Relaxed structures: NaWO3

In NaWO3, every W atom was replaced by Nb, Mo or Ta. Each began in the structure of NaWO3, and the atoms and the lattice relaxed within its symmetry.

NaWO3 (Pm-3m), unstable to distortion according to a learned potential, relaxed in LDA (GPAW):
{"group": "Pm-3m", "cell": {"a": 3.835}, "sites": [["Na", "1b", 0.5, 0.5, 0.5], ["O", "3d", 0, 0, 0.5], ["W", "1a", 0, 0, 0]]}

NaNbO3 (Pm-3m), unstable to distortion according to a learned potential, relaxed in LDA (GPAW):
{"group": "Pm-3m", "cell": {"a": 3.897}, "sites": [["Na", "1b", 0.5, 0.5, 0.5], ["Nb", "1a", 0, 0, 0], ["O", "3d", 0, 0, 0.5]]}

NaMoO3 (Pm-3m), unstable to distortion according to a learned potential, relaxed in LDA (GPAW):
{"group": "Pm-3m", "cell": {"a": 3.815}, "sites": [["Mo", "1a", 0, 0, 0], ["Na", "1b", 0.5, 0.5, 0.5], ["O", "3d", 0, 0, 0.5]]}

NaNbO3 (Pm-3m), held on the lattice of NaWO3, relaxed in LDA (GPAW):
{"group": "Pm-3m", "cell": {"a": 3.835}, "sites": [["Na", "1b", 0.5, 0.5, 0.5], ["Nb", "1a", 0, 0, 0], ["O", "3d", 0, 0, 0.5]]}
